Relaxed structures: Na4CdAs2

Films of Na4CdAs2 with (11-20) faces were cut to different thicknesses. Each has the bulk's composition, and bare surfaces. The in-plane lattice was held at the bulk's, and all atoms relaxed.

The (11-20) surface of Na4CdAs2 (R-3m), 5.1 Å film, relaxed in HSE06:
14
Lattice="9.2807 0.0108 0 -2.8507 8.4244 0 0 0 15.5507" pbc="T T F"
Na 6.83 1.081 6.456
Na 2.733 2.626 6.5
Na 3.697 5.809 6.5
Na -0.4 7.354 6.456
Cd -1.425 4.212 6.759
As 5.471 3.524 6.861
As 0.959 4.912 6.861
As 2.384 0.699 8.689
As 4.046 7.736 8.689
Cd 0 0 8.792
Na 5.122 1.597 9.051
Na 1.025 3.142 9.095
Na 5.405 5.293 9.095
Na 1.308 6.838 9.051

The (11-20) surface of Na4CdAs2 (R-3m), 5.1 Å film, relaxed in PBEsol:
14
Lattice="9.1886 -0.0001 0 -2.8322 8.3697 0 0 0 15.5507" pbc="T T F"
Na 6.849 1.081 6.473
Na 2.684 2.591 6.492
Na 3.673 5.779 6.492
Na -0.493 7.289 6.473
Cd -1.416 4.185 6.765
As 5.406 3.48 6.855
As 0.951 4.89 6.855
As 2.367 0.705 8.695
As 3.99 7.665 8.695
Cd 0 0 8.785
Na 5.089 1.594 9.059
Na 0.923 3.104 9.078
Na 5.433 5.266 9.078
Na 1.268 6.776 9.059

The (11-20) surface of Na4CdAs2 (R-3m), 5.1 Å film, relaxed in r2SCAN:
14
Lattice="9.2438 0.0146 0 -2.8358 8.3804 0 0 0 15.5507" pbc="T T F"
Na 6.887 1.097 6.47
Na 2.728 2.612 6.506
Na 3.68 5.783 6.506
Na -0.479 7.298 6.47
Cd -1.418 4.19 6.752
As 5.452 3.502 6.852
As 0.956 4.893 6.852
As 2.374 0.703 8.699
As 4.034 7.692 8.699
Cd 0 0 8.798
Na 5.098 1.592 9.044
Na 1.31 6.803 9.044
Na 0.939 3.108 9.081
Na 5.469 5.287 9.081

The (11-20) surface of Na4CdAs2 (R-3m), 7.7 Å film, relaxed in HSE06:
21
Lattice="9.2807 0.0108 0 -2.8507 8.4244 0 0 0 18.1013" pbc="T T F"
Cd -1.425 4.212 6.314
As 5.499 3.423 6.509
As 0.931 5.013 6.509
Na 2.685 2.713 6.57
Na 3.745 5.722 6.57
Na 6.854 0.972 6.664
Na -0.424 7.463 6.664
Cd 0 0 9.051
As 2.338 0.827 9.051
Na 5.085 1.892 9.051
Na 0.639 3.476 9.051
Na 5.791 4.959 9.051
Na 1.345 6.543 9.051
As 4.092 7.609 9.051
Na 6.854 0.972 11.438
Na -0.424 7.463 11.438
Na 2.685 2.713 11.532
Na 3.745 5.722 11.532
As 5.499 3.423 11.592
As 0.931 5.013 11.592
Cd -1.425 4.212 11.787

The (11-20) surface of Na4CdAs2 (R-3m), 7.7 Å film, relaxed in PBEsol:
21
Lattice="9.1886 -0.0001 0 -2.8322 8.3697 0 0 0 18.1013" pbc="T T F"
Cd -1.416 4.185 6.361
As 5.427 3.405 6.514
As 0.93 4.965 6.514
Na 2.641 2.662 6.583
Na 3.716 5.708 6.583
Na 6.828 0.993 6.68
Na -0.472 7.377 6.68
Cd 0 0 9.051
As 2.332 0.805 9.051
Na 5.038 1.895 9.051
Na 0.556 3.416 9.051
Na 5.8 4.954 9.051
Na 1.318 6.475 9.051
As 4.024 7.564 9.051
Na 6.828 0.993 11.421
Na -0.472 7.377 11.421
Na 2.641 2.662 11.518
Na 3.716 5.708 11.518
As 5.427 3.405 11.587
As 0.93 4.965 11.587
Cd -1.416 4.185 11.74

The (11-20) surface of Na4CdAs2 (R-3m), 7.7 Å film, relaxed in r2SCAN:
21
Lattice="9.2438 0.0146 0 -2.8358 8.3804 0 0 0 18.1013" pbc="T T F"
Cd -1.418 4.19 6.356
As 5.471 3.422 6.527
As 0.937 4.973 6.527
Na 2.684 2.68 6.57
Na 3.724 5.715 6.57
Na 6.866 0.999 6.668
Na -0.458 7.396 6.668
Cd 0 0 9.051
As 2.339 0.808 9.051
Na 5.061 1.881 9.051
Na 0.604 3.423 9.051
Na 5.804 4.972 9.051
Na 1.347 6.514 9.051
As 4.069 7.587 9.051
Na 6.866 0.999 11.434
Na -0.458 7.396 11.434
Na 2.684 2.68 11.531
Na 3.724 5.715 11.531
As 5.471 3.422 11.575
As 0.937 4.973 11.575
Cd -1.418 4.19 11.745

The (11-20) surface of Na4CdAs2 (R-3m), 10.2 Å film, relaxed in HSE06:
28
Lattice="9.2807 0.0108 0 -2.8507 8.4244 0 0 0 20.652" pbc="T T F"
Na 6.791 0.962 6.547
Cd -1.425 4.212 6.465
Na -0.36 7.473 6.547
Na 2.695 2.696 6.56
As 5.494 3.438 6.633
As 0.936 4.997 6.633
Na 3.735 5.739 6.56
Cd 0 0 8.885
As 2.353 0.804 8.889
As 4.077 7.632 8.889
Na 5.162 1.789 9.108
Na 0.778 3.436 9.11
Na 5.652 4.999 9.11
Na 1.268 6.646 9.108
Na 7.077 0.787 11.542
Na 2.694 2.434 11.544
Na 3.736 6.001 11.544
Na -0.647 7.648 11.542
As 5.502 3.419 11.763
Cd -1.425 4.212 11.767
As 0.928 5.016 11.763
As 2.361 0.785 14.019
As 4.069 7.65 14.019
Na 5.161 1.527 14.092
Na 1.065 3.261 14.105
Na 5.365 5.175 14.105
Na 1.269 6.908 14.092
Cd 0 0 14.187

The (11-20) surface of Na4CdAs2 (R-3m), 10.2 Å film, relaxed in PBEsol:
28
Lattice="9.1886 -0.0001 0 -2.8322 8.3697 0 0 0 20.652" pbc="T T F"
Cd -1.416 4.185 6.51
Na 6.783 0.985 6.569
Na 2.65 2.651 6.582
Na 3.706 5.719 6.582
Na -0.426 7.385 6.569
As 5.424 3.416 6.659
As 0.932 4.954 6.659
Cd 0 0 8.891
As 2.341 0.787 8.9
As 4.015 7.583 8.9
Na 5.123 1.783 9.13
Na 0.679 3.373 9.115
Na 5.678 4.997 9.115
Na 1.234 6.587 9.13
Na 7.094 0.812 11.537
Na 2.65 2.402 11.522
Na 3.707 5.968 11.522
Na -0.737 7.558 11.537
As 5.431 3.398 11.752
Cd -1.416 4.185 11.761
As 0.925 4.972 11.752
As 2.348 0.769 13.993
As 4.008 7.601 13.993
Cd 0 0 14.142
Na 5.122 1.534 14.07
Na 0.99 3.2 14.083
Na 5.367 5.17 14.083
Na 1.234 6.835 14.07

The (11-20) surface of Na4CdAs2 (R-3m), 10.2 Å film, relaxed in r2SCAN:
28
Lattice="9.2438 0.0146 0 -2.8358 8.3804 0 0 0 20.652" pbc="T T F"
Cd -1.418 4.19 6.501
Na 6.826 0.997 6.564
Na 2.693 2.668 6.577
Na 3.715 5.727 6.577
Na -0.418 7.398 6.564
As 5.468 3.436 6.655
As 0.94 4.959 6.655
Cd 0 0 8.904
As 2.35 0.789 8.905
As 4.058 7.606 8.905
Na 5.137 1.784 9.119
Na 0.722 3.385 9.115
Na 5.686 5.01 9.115
Na 1.271 6.611 9.119
Na 7.104 0.819 11.537
Na 2.689 2.421 11.533
Na 3.719 5.974 11.533
Na -0.696 7.576 11.537
As 5.476 3.416 11.747
Cd -1.418 4.19 11.748
As 0.932 4.979 11.747
As 2.358 0.769 13.997
As 4.05 7.626 13.997
Na 5.133 1.537 14.075
Na 1 3.208 14.088
Na 5.408 5.187 14.088
Na 1.275 6.858 14.075
Cd 0 0 14.151

The (11-20) surface of Na4CdAs2 (R-3m), 12.8 Å film, relaxed in HSE06:
35
Lattice="9.2807 0.0108 0 -2.8507 8.4244 0 0 0 23.2026" pbc="T T F"
Cd -1.425 4.212 6.385
Na 2.705 2.689 6.527
Na 3.725 5.746 6.527
Na 6.816 0.975 6.593
As 5.492 3.44 6.551
As 0.938 4.996 6.551
Na -0.386 7.461 6.593
Cd 0 0 8.975
As 2.355 0.801 8.96
Na 0.797 3.434 9.03
Na 5.633 5.001 9.03
As 4.075 7.634 8.96
Na 5.146 1.822 9.072
Na 1.284 6.613 9.072
Na 6.94 0.779 11.601
Na 2.656 2.51 11.601
As 5.498 3.429 11.601
Cd -1.425 4.212 11.601
As 0.932 5.006 11.601
Na 3.774 5.925 11.601
Na -0.51 7.656 11.601
Na 5.146 1.822 14.131
Na 1.284 6.613 14.131
Cd 0 0 14.228
As 2.355 0.801 14.243
Na 0.797 3.434 14.172
Na 5.633 5.001 14.172
As 4.075 7.634 14.243
Na 6.816 0.975 16.61
Na -0.386 7.461 16.61
Na 2.705 2.689 16.675
As 5.492 3.44 16.652
As 0.938 4.996 16.652
Na 3.725 5.746 16.675
Cd -1.425 4.212 16.818

The (11-20) surface of Na4CdAs2 (R-3m), 12.8 Å film, relaxed in PBEsol:
35
Lattice="9.1886 -0.0001 0 -2.8322 8.3697 0 0 0 23.2026" pbc="T T F"
Cd -1.416 4.185 6.437
Na 6.846 0.996 6.627
Na 2.658 2.647 6.56
As 5.426 3.406 6.576
As 0.931 4.964 6.576
Na 3.698 5.722 6.56
Na -0.49 7.374 6.627
Cd 0 0 8.999
As 2.34 0.794 8.979
Na 0.703 3.384 9.044
Na 5.653 4.986 9.044
As 4.017 7.576 8.979
Na 5.107 1.806 9.088
Na 1.25 6.564 9.088
Na 6.961 0.804 11.601
Na 2.611 2.477 11.601
As 5.431 3.398 11.601
Cd -1.416 4.185 11.601
As 0.926 4.971 11.601
Na 3.746 5.892 11.601
Na -0.605 7.566 11.601
Na 5.107 1.806 14.115
Na 1.25 6.564 14.115
Cd 0 0 14.204
As 2.34 0.794 14.223
Na 0.703 3.384 14.159
Na 5.653 4.986 14.159
As 4.017 7.576 14.223
Na 6.846 0.996 16.576
Na 2.658 2.647 16.643
As 5.426 3.406 16.627
As 0.931 4.964 16.627
Na 3.698 5.722 16.643
Na -0.49 7.374 16.576
Cd -1.416 4.185 16.765

The (11-20) surface of Na4CdAs2 (R-3m), 12.8 Å film, relaxed in r2SCAN:
35
Lattice="9.2438 0.0146 0 -2.8358 8.3804 0 0 0 23.2026" pbc="T T F"
Cd -1.418 4.19 6.43
Na 6.875 1.001 6.615
Na 2.699 2.666 6.551
As 5.47 3.424 6.579
As 0.938 4.971 6.579
Na 3.709 5.729 6.551
Na -0.467 7.394 6.615
Cd 0 0 9.001
As 2.347 0.797 8.977
Na 0.742 3.396 9.045
Na 5.666 4.999 9.045
As 4.061 7.598 8.977
Na 5.124 1.804 9.082
Na 1.284 6.591 9.082
Na 6.979 0.803 11.601
Na 2.651 2.494 11.601
As 5.476 3.412 11.601
Cd -1.418 4.19 11.601
As 0.932 4.983 11.601
Na 3.757 5.901 11.601
Na -0.571 7.592 11.601
Na 5.124 1.804 14.12
Na 1.284 6.591 14.12
Cd 0 0 14.202
As 2.347 0.797 14.225
Na 0.742 3.396 14.157
Na 5.666 4.999 14.157
As 4.061 7.598 14.225
Na 6.875 1.001 16.588
As 5.47 3.424 16.624
As 0.938 4.971 16.624
Na -0.467 7.394 16.588
Na 2.699 2.666 16.652
Na 3.709 5.729 16.652
Cd -1.418 4.19 16.773
